Relaxed structures: Fe2Ru9Cu

In Fe2Ru9Cu, every Cu atom was replaced by Zn, Pd, Ag or Au. Each began in the structure of Fe2Ru9Cu, and the atoms and the lattice relaxed within its symmetry.

Fe2Ru9Cu (P4/mmm), spin-polarized, relaxed in r2SCAN (VASP) (doubtful):
{"group": "P4/mmm", "cell": {"a": 3.759, "c": 11.278}, "sites": [["Cu", "1a", 0, 0, 0], ["Fe", "2g", 0, 0, 0.3322], ["Ru", "1c", 0.5, 0.5, 0], ["Ru", "2e", 0, 0.5, 0.5], ["Ru", "2h", 0.5, 0.5, 0.3339], ["Ru", "4i", 0, 0.5, 0.1692]]}

Fe2Ru9Zn (P4/mmm), spin-polarized, relaxed in PBEsol (VASP):
{"group": "P4/mmm", "cell": {"a": 3.708, "c": 11.243}, "sites": [["Fe", "2g", 0, 0, 0.3313], ["Ru", "1c", 0.5, 0.5, 0], ["Ru", "2e", 0, 0.5, 0.5], ["Ru", "2h", 0.5, 0.5, 0.337], ["Ru", "4i", 0, 0.5, 0.1759], ["Zn", "1a", 0, 0, 0]]}

Fe2Ru9Pd (P4/mmm), spin-polarized, relaxed in PBEsol (VASP):
{"group": "P4/mmm", "cell": {"a": 3.734, "c": 11.16}, "sites": [["Fe", "2g", 0, 0, 0.3337], ["Pd", "1a", 0, 0, 0], ["Ru", "1c", 0.5, 0.5, 0], ["Ru", "2e", 0, 0.5, 0.5], ["Ru", "2h", 0.5, 0.5, 0.3356], ["Ru", "4i", 0, 0.5, 0.1741]]}

Fe2Ru9Ag (P4/mmm), spin-polarized, relaxed in PBEsol (VASP):
{"group": "P4/mmm", "cell": {"a": 3.742, "c": 11.232}, "sites": [["Ag", "1a", 0, 0, 0], ["Fe", "2g", 0, 0, 0.3333], ["Ru", "1c", 0.5, 0.5, 0], ["Ru", "2e", 0, 0.5, 0.5], ["Ru", "2h", 0.5, 0.5, 0.3372], ["Ru", "4i", 0, 0.5, 0.1785]]}

Fe2Ru9Au (P4/mmm), spin-polarized, relaxed in PBEsol (VASP):
{"group": "P4/mmm", "cell": {"a": 3.749, "c": 11.222}, "sites": [["Au", "1a", 0, 0, 0], ["Fe", "2g", 0, 0, 0.3336], ["Ru", "1c", 0.5, 0.5, 0], ["Ru", "2e", 0, 0.5, 0.5], ["Ru", "2h", 0.5, 0.5, 0.3373], ["Ru", "4i", 0, 0.5, 0.1783]]}
